Crystal record: Nb3Sb2 (R-3m)

Nb3Sb2 was built from V3Sb2 (R-3m) by replacing V by Nb.

r2SCAN: meta-GGA DFT (our DFT code), gave the structure
PBEsol: plane-wave DFT (our DFT code), relaxed for itself
MACE-MPA-0: machine-learned potential, relaxed for itself

Computing times, on virtual CPUs of a shared Intel Xeon (Granite Rapids) server
Method | k-points | One run
r2SCAN (our DFT code) | 6×6×6 | 1.9 min on 1 CPU
r2SCAN (VASP) | 6×6×6 | not given
PBEsol (our DFT code) | 6×6×6 | 80 s on 1 CPU
MACE-MPA-0 | n/a | under 1 s on 1 CPU
One run is the wall time to compute the 10-atom cell from scratch, at fixed geometry with those k-points, plus any analysis of its bands, orbitals and charges, which differs between methods.

The density of states is a broadened average over interpolated bands, and can be 20% or more from the value at the Fermi level itself.

The crystal is trigonal (R-3m). Its primitive cell in JSON:
{"lattice_angstrom": [[-5.8499, 0.0, 0.0], [-2.9249, 5.0662, 0.0], [2.9249, -1.6887, -7.2222]], "species": ["Nb", "Nb", "Nb", "Nb", "Nb", "Nb", "Sb", "Sb", "Sb", "Sb"], "fractional": [[0.3956, 0.3956, 0.6749], [0.3956, 0.8836, 0.6749], [0.8836, 0.3956, 0.6749], [0.1164, 0.6044, 0.3251], [0.6044, 0.6044, 0.3251], [0.6044, 0.1164, 0.3251], [0.8882, 0.8882, 0.6647], [0.1118, 0.1118, 0.3353], [0.6672, 0.6672, 0.0016], [0.3328, 0.3328, 0.9984]]}

At 0 K, PBEsol finds no imaginary vibration at the zone centre, though MACE-MPA-0 finds almost no stiffness against one strain.

Property | Method and value
Formation energy (eV/atom) | r2SCAN gives −0.278, PBEsol gives −0.236, MACE-MPA-0 gives −0.151
Volume per atom (Å³) | r2SCAN gives 21.40, PBEsol gives 20.83, MACE-MPA-0 gives 20.89
Density of states at E_F (states/eV per atom) | r2SCAN gives 0.65, PBEsol gives 0.69
Highest phonon at Γ (cm⁻¹) | PBEsol gives 240, MACE-MPA-0 gives 193

It has no band gap in r2SCAN, and the states at the Fermi level are mainly Nb d.